Relaxed structures: Sn4S5Te3

One point defect at a time was put into Sn4S5Te3: S vacancy (site 2 of 4); Te-on-Sn antisite (site 1 of 3). The perfect cell has 24 atoms. Its lattice was held, and the atoms relaxed.

Sn4S5Te3 (Cm), relaxed in PBEsol (VASP):
{"group": "Cm", "cell": {"a": 13.248, "b": 7.398, "c": 7.774, "beta": 124.34}, "sites": [["S", "2a", 0.1216, 0.5, 0.8493], ["S", "2a", 0.1262, 0.5, 0.3921], ["S", "2a", 0.1402, 0, 0.404], ["S", "4b", 0.3726, 0.2438, 0.8656], ["Sn", "2a", 0.3777, 0, 0.6342], ["Sn", "2a", 0.3828, 0, 0.1135], ["Sn", "4b", 0.1309, 0.2483, 0.6294], ["Te", "2a", 0.1175, 0, 0.9037], ["Te", "4b", 0.3634, 0.2921, 0.3566]]}

Sn4S5Te3 (Cm), relaxed in PBE (CP2K):
{"group": "Cm", "cell": {"a": 13.587, "b": 7.592, "c": 8.003, "beta": 123.71}, "sites": [["S", "2a", 0.1188, 0.5, 0.844], ["S", "2a", 0.1266, 0.5, 0.3958], ["S", "2a", 0.1434, 0, 0.4108], ["S", "4b", 0.3706, 0.2415, 0.8634], ["Sn", "2a", 0.3768, 0, 0.6361], ["Sn", "2a", 0.3784, 0, 0.1102], ["Sn", "4b", 0.1294, 0.2499, 0.6272], ["Te", "2a", 0.1191, 0, 0.8958], ["Te", "4b", 0.3685, 0.2863, 0.3631]]}

A neutral S vacancy (site 2 of 4) in Sn4S5Te3 (Cm), 24-atom cell, relaxed in PBEsol (VASP):
23
Lattice="0 -7.3982 0 6.7984 3.6991 -0.0452 4.447 0 12.4797" pbc="T T T"
S 1.362 -5.591 0.675
S 1.362 -1.807 0.675
S 4.377 -3.699 0.858
Sn 6.566 0 1.719
Sn 3.137 -5.377 2.459
Sn 3.137 -2.021 2.459
S 2.318 0 3.716
Te 5.656 -2.215 3.866
Te 5.656 2.215 3.866
Te 1.617 -3.699 4.14
Sn 4.515 0 5.499
S 3.464 -5.588 6.994
S 3.464 -1.811 6.994
S 6.62 0 7.019
S 6.711 -3.699 7.095
Sn 9.088 -3.699 8.36
Sn 5.621 -5.559 8.549
Sn 5.621 -1.839 8.549
S 4.704 -3.699 10.091
Te 8.108 -1.528 10.13
Te 8.108 1.528 10.13
Te 4.414 0 10.428
Sn 6.834 -3.699 11.71

A neutral S vacancy (site 2 of 4) in Sn4S5Te3 (Cm), 24-atom cell, relaxed in PBE (CP2K):
23
Lattice="0 -7.5924 0 7.0606 3.7962 -0.0487 4.614 0 12.7798" pbc="T T T"
S 1.519 -5.772 0.681
S 1.519 -1.821 0.681
S 4.502 -3.796 0.916
Sn 6.881 0 1.819
Sn 3.234 -5.541 2.537
Sn 3.234 -2.051 2.537
Te 5.758 -2.141 3.92
S 2.404 0 3.853
Te 5.758 2.141 3.92
Te 1.735 -3.796 4.203
Sn 4.652 0 5.652
S 3.595 -5.76 7.177
S 3.595 -1.833 7.177
S 6.802 0 7.164
S 6.937 -3.796 7.266
Sn 9.473 -3.796 8.603
Sn 5.858 -5.685 8.753
Sn 5.858 -1.907 8.753
S 4.928 -3.796 10.342
Te 8.371 -1.644 10.33
Te 8.371 1.644 10.33
Te 4.626 0 10.604
Sn 7.136 -3.796 12.011

A neutral Te-on-Sn antisite (site 1 of 3) in Sn4S5Te3 (Cm), 24-atom cell, relaxed in PBEsol (VASP):
24
Lattice="0 -7.3982 0 6.7984 3.6991 -0.0452 4.447 0 12.4797" pbc="T T T"
S 1.263 -5.563 0.715
S 4.371 -3.699 0.728
S 1.263 -1.835 0.715
S 4.411 0 0.767
Sn 3.388 -5.566 2.22
Sn 3.388 -1.833 2.22
Te 6.838 0 2.234
S 2.384 0 3.752
Te 5.762 -2.106 3.963
Te 5.762 2.106 3.963
Te 2.196 -3.699 4.16
Sn 4.399 0 5.465
S 3.369 -5.597 6.988
S 3.369 -1.801 6.988
S 6.503 0 6.986
S 6.626 -3.699 7.085
Sn 8.989 -3.699 8.374
Sn 5.532 -5.561 8.529
Sn 5.532 -1.837 8.529
S 4.588 -3.699 10.041
Te 7.984 -1.538 10.133
Te 7.984 1.538 10.133
Te 4.331 0 10.415
Sn 6.67 -3.699 11.722

A neutral Te-on-Sn antisite (site 1 of 3) in Sn4S5Te3 (Cm), 24-atom cell, relaxed in PBE (CP2K):
24
Lattice="0 -7.5924 0 7.0606 3.7962 -0.0487 4.614 0 12.7798" pbc="T T T"
S 1.349 -5.701 0.738
S 1.349 -1.891 0.738
S 4.488 -3.796 0.778
S 4.534 0 0.824
Sn 3.491 -5.722 2.294
Sn 3.491 -1.871 2.294
Te 7.065 0 2.295
S 2.504 0 3.865
Te 5.921 -2.111 4.02
Te 5.921 2.111 4.02
Te 2.25 -3.796 4.193
Sn 4.593 0 5.606
S 3.535 -5.763 7.162
S 3.535 -1.83 7.162
S 6.725 0 7.162
S 6.87 -3.796 7.268
Sn 9.391 -3.796 8.597
Sn 5.774 -5.693 8.736
Sn 5.774 -1.9 8.736
S 4.817 -3.796 10.286
Te 8.252 -1.632 10.346
Te 8.252 1.632 10.346
Te 4.538 0 10.589
Sn 6.94 -3.796 12.036
